Orthorhombic WMoSi4 from first principles

The starting structure is that of WSi2 (I4/mmm), with 1/2 of the W replaced by Mo in one ordered arrangement.

PBEsol: plane-wave DFT (GPAW), gave the structure
PET-OMat-S: machine-learned potential, relaxed for itself

Computing times, on virtual CPUs of a shared server
Method | k-points | One run
PBEsol (GPAW) | 10×10×9 | 3.6 min on 2 CPUs
PET-OMat-S | n/a | under 1 s on 1 CPU
One run is the wall time to compute the 6-atom cell from scratch, at fixed geometry with those k-points, plus any analysis of its bands, orbitals and charges, which differs between methods.

The density of states is a broadened average over interpolated bands, and can be 20% or more from the value at the Fermi level itself.

data_WMoSi4
_symmetry_space_group_name_H-M 'Cmmm'
_symmetry_Int_Tables_number 65
_cell_length_a 4.526
_cell_length_b 7.829
_cell_length_c 4.526
_cell_angle_alpha 90
_cell_angle_beta 90
_cell_angle_gamma 90
loop_
_atom_site_label
_atom_site_fract_x
_atom_site_fract_y
_atom_site_fract_z
Si1 0 0.3349 0
Si2 0 0.1654 0.5
Mo1 0 0.5 0.5
W1 0 0 0

Formation energy (eV/atom): PBEsol gives −0.520, PET-OMat-S gives −0.412
Volume per atom (Å³): PBEsol gives 13.36, PET-OMat-S gives 13.63
Bulk modulus (GPa): PET-OMat-S gives 209
Density of states at E_F (states/eV per atom): PBEsol gives 0.09
Highest phonon at Γ (cm⁻¹): PBEsol gives 446, PET-OMat-S gives 427

It has no band gap in PBEsol, and the states at the Fermi level are mainly Mo d and W d.

At 0 K, PBEsol finds no imaginary vibration at the zone centre.